Crystal record: Ga3Al3N5Sb (Pmm2)

This crystal was built from Ga3Al3N5As (Pmm2; itself made from AlN by substitution) by replacing As by Sb.

How was it computed?
The geometry is from r2SCAN (VASP, 520 eV cutoff) under symmetry constraints. Values from PBEsol (VASP) and the machine-learned potential SevenNet-0 follow a separate relaxation.

Computing times, on virtual CPUs of a shared Intel Xeon server
Method | k-points | One run
r2SCAN (VASP) | 10×10×2 | 5.6 min on 2 CPUs
PBEsol (VASP) | 10×10×2 | 6.2 min on 1 CPU
MGGAC (VASP) | 10×10×2 | 4.3 min on 2 CPUs
MS2 (VASP) | 10×10×2 | 19 min on 2 CPUs
SevenNet-0 | n/a | under 1 s on 1 CPU
One run is the wall time to compute the 12-atom cell from scratch, at fixed geometry with those k-points, plus any analysis of its bands, orbitals and charges, which differs between methods.

An atom moved by 0.8 Å as the cell relaxed, so its bonds may not be those that it was built with. The cell's proportions changed by 26% as it relaxed. A machine-learned potential finds that this structure, once disturbed, distorts and gains at least 17 meV per atom. The density of states is a broadened average over interpolated bands, and can be 20% or more from the value at the Fermi level itself.

What does the calculation predict?
Property | r2SCAN | PBEsol | SevenNet-0
Formation energy (eV/atom) | −0.827 | −0.743 | −0.676
Volume per atom (Å³) | 14.10 | 13.79 | 13.90
Density of states within 0.4 eV of E_F (states/eV per atom) | 0.10 | 0.13 | n/a

It has no band gap in r2SCAN.

What is known of its stability?
At 0 K, SevenNet-0 finds almost no stiffness against one strain.

Where are the atoms?
The crystal is orthorhombic (Pmm2). Its primitive cell in extended XYZ format, in Å:
12
Lattice="3.1529 0 0 0 3.1228 0 0 0 17.1825" pbc="T T T"
N 1.576 0 0.965
N 0 1.561 3.089
N 0 1.561 11.425
N 1.576 0 13.539
N 0 1.561 15.842
Al 1.576 1.561 1.999
Al 0 0 4.15
Al 0 0 12.459
Ga 0 0 16.966
Ga 1.576 1.561 10.173
Ga 1.576 1.561 14.672
Sb 1.576 0 6.408